Relaxed structures: SrCaPb

The amount of Na in SrCaPb was varied, by putting it in place of one Ca atom in cells of 24 and 12 atoms. In each cell the atoms and the lattice relaxed.

SrCaPb (Pnma), relaxed in BEEF-vdW (VASP):
{"group": "Pnma", "cell": {"a": 8.606, "b": 5.29, "c": 9.851}, "sites": [["Ca", "4c", 0.1489, 0.25, 0.431], ["Pb", "4c", 0.2371, 0.75, 0.6103], ["Sr", "4c", 0.0218, 0.25, 0.8178]]}

SrCaPb (Pnma), relaxed in HSE06 (our DFT code):
{"group": "Pnma", "cell": {"a": 8.533, "b": 5.217, "c": 9.727}, "sites": [["Ca", "4c", 0.1485, 0.25, 0.4301], ["Pb", "4c", 0.2361, 0.75, 0.6101], ["Sr", "4c", 0.0214, 0.25, 0.8189]]}

Na substituting for Ca in SrCaPb (Pnma), 12.5% Na, relaxed in r2SCAN (our DFT code):
24
Lattice="-8.3756 -5.2381 -0.0097 8.3756 -5.2381 0.0097 0.0116 5.2381 9.7057" pbc="T T T"
Na -2.947 -3.929 0.652
Ca 5.506 -3.929 0.703
Pb -6.269 -3.929 1.043
Pb 2.237 -3.929 1.035
Sr -0.208 -6.455 1.785
Sr -0.208 -1.402 1.785
Sr -4.318 -1.4 3.005
Sr 4.057 -1.219 3.015
Pb -1.938 -3.929 3.835
Pb 6.364 -3.929 3.82
Ca 1.357 -3.929 4.169
Ca 1.254 1.31 4.17
Ca -1.271 -6.548 5.546
Ca -1.271 -1.309 5.546
Pb -6.355 -1.317 5.89
Pb 2.021 -1.302 5.9
Sr -4.013 -3.929 6.662
Sr 4.397 -3.929 6.709
Sr 0.158 -3.929 7.891
Sr 0.125 1.31 7.957
Pb -2.189 -1.322 8.65
Pb 6.186 -1.297 8.659
Ca -5.455 -1.297 9.016
Ca 2.92 -1.322 9.026

Na substituting for Ca in SrCaPb (Pnma), 12.5% Na, relaxed in PBEsol (our DFT code):
24
Lattice="-8.2124 -5.2089 -0.0058 8.2124 -5.2089 0.0058 0.0069 5.2089 9.6462" pbc="T T T"
Na -2.884 -3.907 0.648
Ca 5.44 -3.907 0.695
Pb -6.18 -3.907 1.039
Pb 2.193 -3.907 1.029
Sr -0.197 -6.414 1.797
Sr -0.197 -1.399 1.797
Sr -4.237 -1.387 2.968
Sr 3.976 -1.217 2.974
Pb -1.917 -3.907 3.811
Pb 6.213 -3.907 3.796
Ca 1.359 -3.907 4.144
Ca 1.245 1.302 4.149
Ca -1.275 -6.515 5.507
Ca -1.275 -1.299 5.507
Pb -6.214 -1.309 5.856
Pb 1.998 -1.296 5.861
Sr -3.942 -3.907 6.648
Sr 4.305 -3.907 6.688
Sr 0.151 -3.907 7.812
Sr 0.117 1.302 7.89
Pb -2.131 -1.315 8.597
Pb 6.081 -1.289 8.602
Ca -5.38 -1.29 8.967
Ca 2.832 -1.314 8.972

Na substituting for Ca in SrCaPb (Pnma), 12.5% Na, relaxed in BEEF-vdW (VASP):
24
Lattice="-8.4581 -5.3191 -0.0067 8.4581 -5.3191 0.0067 0.008 5.3191 9.9034" pbc="T T T"
Na -2.982 -3.989 0.633
Ca 5.573 -3.989 0.69
Pb -6.353 -3.989 1.088
Pb 2.246 -3.989 1.081
Sr -0.214 -6.555 1.827
Sr -0.214 -1.423 1.827
Sr -4.375 -1.417 3.068
Sr 4.084 -1.243 3.075
Pb -1.983 -3.989 3.883
Pb 6.398 -3.989 3.875
Ca 1.366 -3.989 4.279
Ca 1.266 1.33 4.278
Ca -1.291 -6.648 5.637
Ca -1.291 -1.331 5.637
Pb -6.395 -1.337 6.033
Pb 2.063 -1.322 6.04
Sr -4.041 -3.989 6.804
Sr 4.445 -3.989 6.846
Sr 0.166 -3.989 8.048
Sr 0.135 1.33 8.111
Pb -2.191 -1.339 8.809
Pb 6.267 -1.32 8.816
Ca -5.52 -1.321 9.224
Ca 2.938 -1.339 9.231

Na substituting for Ca in SrCaPb (Pnma), 25% Na, relaxed in r2SCAN (our DFT code):
12
Lattice="0 -5.0548 0 -8.5269 0 -0.0006 -0.0008 0 -9.8794" pbc="T T T"
Na -3.031 -3.791 -9.201
Pb -6.338 -3.791 -8.734
Sr -0.295 -1.264 -8.116
Sr -4.405 -1.264 -6.807
Pb -2.01 -3.791 -6.048
Ca -7.234 -3.791 -5.619
Ca -1.261 -1.264 -4.257
Pb -6.466 -1.264 -3.79
Sr -4.06 -3.791 -3.136
Sr -8.321 -3.791 -1.776
Pb -2.234 -1.264 -1.147
Ca -5.509 -1.264 -0.651

Na substituting for Ca in SrCaPb (Pnma), 25% Na, relaxed in PBEsol (our DFT code):
12
Lattice="0 -5.0158 0 -8.3966 0 0.0021 0.0024 0 -9.8122" pbc="T T T"
Na -2.973 -3.762 -9.144
Pb -6.246 -3.762 -8.665
Sr -0.281 -1.254 -8.048
Sr -4.342 -1.254 -6.768
Pb -1.99 -3.762 -6.016
Ca -7.109 -3.762 -5.574
Ca -1.255 -1.254 -4.234
Pb -6.352 -1.254 -3.756
Sr -3.994 -3.762 -3.095
Sr -8.197 -3.762 -1.772
Pb -2.184 -1.254 -1.146
Ca -5.443 -1.254 -0.642

Na substituting for Ca in SrCaPb (Pnma), 25% Na, relaxed in BEEF-vdW (VASP):
12
Lattice="0 -5.1305 0 -8.6341 0 0.0031 0.0035 0 -10.0639" pbc="T T T"
Na -3.077 -3.848 -9.375
Pb -6.422 -3.848 -8.875
Sr -0.291 -1.283 -8.266
Sr -4.472 -1.283 -6.923
Pb -2.049 -3.848 -6.189
Ca -7.326 -3.848 -5.702
Ca -1.279 -1.283 -4.356
Pb -6.526 -1.283 -3.844
Sr -4.098 -3.848 -3.196
Sr -8.416 -3.848 -1.813
Pb -2.244 -1.283 -1.177
Ca -5.584 -1.283 -0.649
